Relaxed structures: Nb2VPd9

One point defect at a time was put into Nb2VPd9: Nb vacancy; Pd vacancy (site 3 of 4); B interstitial. The perfect cell has 24 atoms. Its lattice was held, and the atoms relaxed.

A neutral Nb vacancy in Nb2VPd9 (P4/mmm), 24-atom cell, spin-polarized, relaxed in r2SCAN:
{"group": "I4mm", "cell": {"a": 5.57, "c": 23.505}, "sites": [["Nb", "2a", 0, 0, 0.1708], ["Nb", "2a", 0, 0, 0.3368], ["Nb", "2a", 0, 0, 0.6648], ["Pd", "4b", 0, 0.5, 0.0004], ["Pd", "4b", 0, 0.5, 0.1668], ["Pd", "4b", 0, 0.5, 0.3328], ["Pd", "8c", 0.2491, 0.2491, 0.4164], ["Pd", "8c", 0.2496, 0.2496, 0.5844], ["Pd", "8c", 0.25, 0.25, 0.2498], ["V", "2a", 0, 0, 0.4901], ["V", "2a", 0, 0, 0.9989]]}

A neutral Nb vacancy in Nb2VPd9 (P4/mmm), 24-atom cell, spin-polarized, relaxed in PBEsol:
{"group": "I4mm", "cell": {"a": 5.516, "c": 23.356}, "sites": [["Nb", "2a", 0, 0, 0.1707], ["Nb", "2a", 0, 0, 0.3361], ["Nb", "2a", 0, 0, 0.6656], ["Pd", "4b", 0, 0.5, 0.0002], ["Pd", "4b", 0, 0.5, 0.166], ["Pd", "4b", 0, 0.5, 0.3334], ["Pd", "8c", 0.2492, 0.2492, 0.4175], ["Pd", "8c", 0.2496, 0.2496, 0.7499], ["Pd", "8c", 0.2499, 0.2499, 0.083], ["V", "2a", 0, 0, 0.4921], ["V", "2a", 0, 0, 0.9983]]}

A neutral Pd vacancy (site 3 of 4) in Nb2VPd9 (P4/mmm), 24-atom cell, spin-polarized, relaxed in r2SCAN:
{"group": "I4mm", "cell": {"a": 5.57, "c": 23.505}, "sites": [["Nb", "4b", 0, 0.5, 0.1643], ["Nb", "4b", 0, 0.5, 0.336], ["Pd", "2a", 0, 0, 0.169], ["Pd", "2a", 0, 0, 0.3322], ["Pd", "2a", 0, 0, 0.4988], ["Pd", "2a", 0, 0, 0.6695], ["Pd", "2a", 0, 0, 0.9988], ["Pd", "8c", 0.246, 0.246, 0.9129], ["Pd", "8c", 0.2475, 0.2475, 0.7526], ["Pd", "8c", 0.2499, 0.2499, 0.0846], ["V", "4b", 0, 0.5, 0.4991]]}

A neutral Pd vacancy (site 3 of 4) in Nb2VPd9 (P4/mmm), 24-atom cell, spin-polarized, relaxed in PBEsol:
{"group": "I4mm", "cell": {"a": 5.516, "c": 23.356}, "sites": [["Nb", "4b", 0, 0.5, 0.1649], ["Nb", "4b", 0, 0.5, 0.3358], ["Pd", "2a", 0, 0, 0.1681], ["Pd", "2a", 0, 0, 0.3329], ["Pd", "2a", 0, 0, 0.499], ["Pd", "2a", 0, 0, 0.6685], ["Pd", "2a", 0, 0, 0.999], ["Pd", "8c", 0.2463, 0.2463, 0.9138], ["Pd", "8c", 0.2478, 0.2478, 0.7524], ["Pd", "8c", 0.2499, 0.2499, 0.084], ["V", "4b", 0, 0.5, 0.499]]}

A neutral B interstitial in Nb2VPd9 (P4/mmm), 24-atom cell, spin-polarized, relaxed in r2SCAN:
{"group": "Fmmm", "cell": {"a": 7.878, "b": 7.878, "c": 23.505}, "sites": [["B", "4a", 0, 0, 0], ["Nb", "16m", 0, 0.2478, 0.3348], ["Pd", "8f", 0.25, 0.25, 0.25], ["Pd", "8g", 0.2411, 0, 0.5], ["Pd", "8i", 0, 0, 0.0878], ["Pd", "8i", 0, 0, 0.2499], ["Pd", "8i", 0, 0, 0.4137], ["Pd", "16j", 0.25, 0.25, 0.0863], ["Pd", "16n", 0.2498, 0, 0.1687], ["V", "8h", 0, 0.2279, 0.5]]}

A neutral B interstitial in Nb2VPd9 (P4/mmm), 24-atom cell, spin-polarized, relaxed in PBEsol:
{"group": "Fmmm", "cell": {"a": 7.801, "b": 7.801, "c": 23.356}, "sites": [["B", "4a", 0, 0, 0], ["Nb", "16m", 0, 0.2477, 0.3347], ["Pd", "8f", 0.25, 0.25, 0.25], ["Pd", "8g", 0.2369, 0, 0.5], ["Pd", "8i", 0, 0, 0.0882], ["Pd", "8i", 0, 0, 0.2497], ["Pd", "8i", 0, 0, 0.4142], ["Pd", "16j", 0.25, 0.25, 0.085], ["Pd", "16n", 0.2496, 0, 0.3318], ["V", "8h", 0, 0.2314, 0.5]]}
